Relaxed structures: CrMoF6

In CrMoF6, every Mo atom was replaced by Ti, V or W. Each began in the structure of CrMoF6, and the atoms and the lattice relaxed within its symmetry.

CrMoF6 (R-3), spin-polarized, relaxed in PBEsol (VASP):
{"group": "R-3", "cell": {"a": 5.046, "c": 13.76}, "sites": [["Cr", "3a", 0, 0, 0], ["F", "18f", 0.0099, 0.6426, 0.7483], ["Mo", "3b", 0, 0, 0.5]]}

CrMoF6 (R-3), spin-polarized, relaxed in r2SCAN (GPAW):
{"group": "R-3", "cell": {"a": 4.987, "c": 13.894}, "sites": [["Cr", "3a", 0, 0, 0], ["F", "18f", 0.0134, 0.6935, 0.0806], ["Mo", "3b", 0, 0, 0.5]]}

CrVF6 (R-3), spin-polarized, relaxed in PBEsol (VASP):
{"group": "R-3", "cell": {"a": 4.966, "c": 13.37}, "sites": [["Cr", "3a", 0, 0, 0], ["F", "18f", 0.0016, 0.3751, 0.2509], ["V", "3b", 0, 0, 0.5]]}

CrWF6 (R-3), spin-polarized, unstable to distortion according to a learned potential, relaxed in r2SCAN (GPAW) (doubtful):
{"group": "R-3", "cell": {"a": 5.196, "c": 13.142}, "sites": [["Cr", "3a", 0, 0, 0], ["F", "18f", 0.0116, 0.3677, 0.7508], ["W", "3b", 0, 0, 0.5]]}

CrVF6 (R-3), held on the lattice of CrMoF6, spin-polarized, relaxed in PBEsol (VASP):
{"group": "R-3", "cell": {"a": 5.044, "c": 13.766}, "sites": [["Cr", "3a", 0, 0, 0], ["F", "18f", 0.0016, 0.3933, 0.2508], ["V", "3b", 0, 0, 0.5]]}
